Relaxed structures: SnGe2Si3N8

A uniaxial stress strained SnGe2Si3N8 along [100]. Positive strain is tensile. Indices refer to the conventional cell of the ordered crystal (C2/m). On the hexagonal axes of the simpler crystal in which Si and Ge aren't told apart, [100] is of the type <10-10>. The atoms and the rest of the lattice relaxed, so that the only stress is the imposed one.

SnGe2Si3N8 (C2/m), +1.2% uniaxial strain along [100], relaxed in PBEsol:
{"group": "C2/m", "cell": {"a": 10.04, "b": 5.712, "c": 5.785, "beta": 124.97}, "sites": [["Ge", "4e", 0.25, 0.25, 0], ["N", "4i", 0.2413, 0.5, 0.7434], ["N", "4i", 0.2458, 0, 0.7592], ["N", "8j", 0.0038, 0.2557, 0.7338], ["Si", "2d", 0, 0.5, 0.5], ["Si", "4i", 0.1234, 0, 0.3829], ["Sn", "2b", 0, 0.5, 0]]}

SnGe2Si3N8 (C2/m), +2.4% uniaxial strain along [100], relaxed in PBEsol:
{"group": "C2/m", "cell": {"a": 10.055, "b": 5.696, "c": 5.788, "beta": 124.3}, "sites": [["Ge", "4e", 0.25, 0.25, 0], ["N", "4i", 0.2412, 0.5, 0.7432], ["N", "4i", 0.2467, 0, 0.7598], ["N", "8j", 0.0037, 0.2555, 0.7332], ["Si", "2d", 0, 0.5, 0.5], ["Si", "4i", 0.1236, 0, 0.384], ["Sn", "2b", 0, 0.5, 0]]}

SnGe2Si3N8 (C2/m), +3.6% uniaxial strain along [100], relaxed in PBEsol:
{"group": "C2/m", "cell": {"a": 10.072, "b": 5.681, "c": 5.791, "beta": 123.63}, "sites": [["Ge", "4e", 0.25, 0.25, 0], ["N", "4i", 0.2413, 0.5, 0.7433], ["N", "4i", 0.2475, 0, 0.7605], ["N", "8j", 0.0035, 0.2553, 0.7325], ["Si", "2d", 0, 0.5, 0.5], ["Si", "4i", 0.1239, 0, 0.3849], ["Sn", "2b", 0, 0.5, 0]]}

SnGe2Si3N8 (C2/m), +3.6% uniaxial strain along [100], other dimensions held, relaxed in PBEsol:
{"group": "C2/m", "cell": {"a": 10.066, "b": 5.729, "c": 5.85, "beta": 124.04}, "sites": [["Ge", "4e", 0.25, 0.25, 0], ["N", "4i", 0.2411, 0.5, 0.7438], ["N", "4i", 0.2467, 0, 0.7605], ["N", "8j", 0.003, 0.2562, 0.7325], ["Si", "2d", 0, 0.5, 0.5], ["Si", "4i", 0.1239, 0, 0.385], ["Sn", "2b", 0, 0.5, 0]]}
